Computed properties of CdGeN2 (P3m1)

The starting structure is that of AlN (P6_3mc), with Al replaced by equal parts of Cd and Ge in one ordered arrangement.

How was it computed?
PBEsol: plane-wave DFT (VASP), gave the structure
MACE-MPA-0: machine-learned potential, relaxed for itself

Computing times, on virtual CPUs of a shared server
Method | k-points | One run
PBEsol (VASP) | 13×13×6 | not given
rSCAN (GPAW) | 13×13×6 | 4 min on 4 CPUs
MACE-MPA-0 | n/a | under 1 s on 1 CPU
One run is the wall time to compute the 4-atom cell from scratch, at fixed geometry with those k-points, plus any analysis of its bands, orbitals and charges, which differs between methods.

The density of states is a broadened average over interpolated bands, and can be 20% or more from the value at the Fermi level itself.

Where are the atoms?
data_CdGeN2
_symmetry_space_group_name_H-M 'P3m1'
_symmetry_Int_Tables_number 156
_cell_length_a 3.279
_cell_length_b 3.279
_cell_length_c 5.776
_cell_angle_alpha 90
_cell_angle_beta 90
_cell_angle_gamma 120
loop_
_atom_site_label
_atom_site_fract_x
_atom_site_fract_y
_atom_site_fract_z
N1 0.3333 0.6667 0.9002
N2 0 0 0.3275
Ge1 0 0 0.0237
Cd1 0.3333 0.6667 0.5086

What does the calculation predict?
Formation energy (eV/atom): PBEsol gives 0.213, MACE-MPA-0 gives 0.243
Volume per atom (Å³): PBEsol gives 13.45, MACE-MPA-0 gives 14.00
Bulk modulus (GPa): MACE-MPA-0 gives 118
Density of states at E_F (states/eV per atom): PBEsol gives 0.12
Highest phonon at Γ (cm⁻¹): PBEsol gives 819, MACE-MPA-0 gives 738

It has no band gap in PBEsol, and the states at the Fermi level are mainly N p. Local-orbital LDA in the program SIESTA disagrees on the formation energy, giving −0.088 eV/atom.

What is known of its stability?
At 0 K, PBEsol finds no imaginary vibration at the zone centre. In PBEsol it is unstable against its elements.